Relaxed structures: Si6C5Ge

Biaxial strain was applied to Si6C5Ge in the (010) plane. Positive strain is tensile. Indices refer to the conventional cell of the ordered crystal (Cm). The atoms and the rest of the lattice relaxed, so that the only stress is the imposed one.

Si6C5Ge (Cm), -1.5% biaxial strain in the (010) plane, relaxed in PBEsol (GPAW):
{"group": "Cm", "cell": {"a": 16.711, "b": 3.168, "c": 5.21, "beta": 90.22}, "sites": [["C", "2a", 0.0485, 0.5, 0.8802], ["C", "2a", 0.1052, 0, 0.3807], ["C", "2a", 0.2842, 0.5, 0.3741], ["C", "2a", 0.3981, 0.5, 0.8752], ["C", "2a", 0.4442, 0, 0.3793], ["Ge", "2a", 0.2175, 0, 0.8616], ["Si", "2a", 0.0529, 0.5, 0.511], ["Si", "2a", 0.0927, 0, 0.0196], ["Si", "2a", 0.2222, 0, 0.432], ["Si", "2a", 0.2983, 0.5, 0.022], ["Si", "2a", 0.3911, 0.5, 0.5078], ["Si", "2a", 0.445, 0, 0.0065]]}

Si6C5Ge (Cm), -3% biaxial strain in the (010) plane, relaxed in PBEsol (GPAW):
{"group": "Cm", "cell": {"a": 16.456, "b": 3.206, "c": 5.13, "beta": 90.22}, "sites": [["C", "2a", 0.0494, 0.5, 0.8812], ["C", "2a", 0.1046, 0, 0.3824], ["C", "2a", 0.2834, 0.5, 0.3756], ["C", "2a", 0.3991, 0.5, 0.8766], ["C", "2a", 0.4435, 0, 0.3804], ["Ge", "2a", 0.2184, 0, 0.8611], ["Si", "2a", 0.0531, 0.5, 0.5109], ["Si", "2a", 0.0924, 0, 0.0186], ["Si", "2a", 0.2221, 0, 0.4284], ["Si", "2a", 0.2979, 0.5, 0.0204], ["Si", "2a", 0.3912, 0.5, 0.5079], ["Si", "2a", 0.4447, 0, 0.0065]]}

Si6C5Ge (Cm), -4.5% biaxial strain in the (010) plane, relaxed in PBEsol (GPAW):
{"group": "Cm", "cell": {"a": 16.202, "b": 3.249, "c": 5.051, "beta": 90.22}, "sites": [["C", "2a", 0.0507, 0.5, 0.8825], ["C", "2a", 0.1036, 0, 0.3841], ["C", "2a", 0.2821, 0.5, 0.3776], ["C", "2a", 0.4006, 0.5, 0.8786], ["C", "2a", 0.4424, 0, 0.382], ["Ge", "2a", 0.2198, 0, 0.8607], ["Si", "2a", 0.053, 0.5, 0.5104], ["Si", "2a", 0.0924, 0, 0.0171], ["Si", "2a", 0.2219, 0, 0.4239], ["Si", "2a", 0.2976, 0.5, 0.0187], ["Si", "2a", 0.3911, 0.5, 0.5081], ["Si", "2a", 0.4447, 0, 0.0063]]}

Si6C5Ge (Cm), -4.5% biaxial strain in the (010) plane, other dimensions held, relaxed in PBEsol (GPAW):
{"group": "Cm", "cell": {"a": 16.202, "b": 3.149, "c": 5.051, "beta": 90.22}, "sites": [["C", "2a", 0.0498, 0.5, 0.8814], ["C", "2a", 0.1044, 0, 0.3838], ["C", "2a", 0.2833, 0.5, 0.3775], ["C", "2a", 0.3997, 0.5, 0.8761], ["C", "2a", 0.4434, 0, 0.3809], ["Ge", "2a", 0.218, 0, 0.8584], ["Si", "2a", 0.0531, 0.5, 0.5118], ["Si", "2a", 0.0922, 0, 0.02], ["Si", "2a", 0.2217, 0, 0.4231], ["Si", "2a", 0.2984, 0.5, 0.0211], ["Si", "2a", 0.3913, 0.5, 0.5083], ["Si", "2a", 0.4447, 0, 0.0077]]}
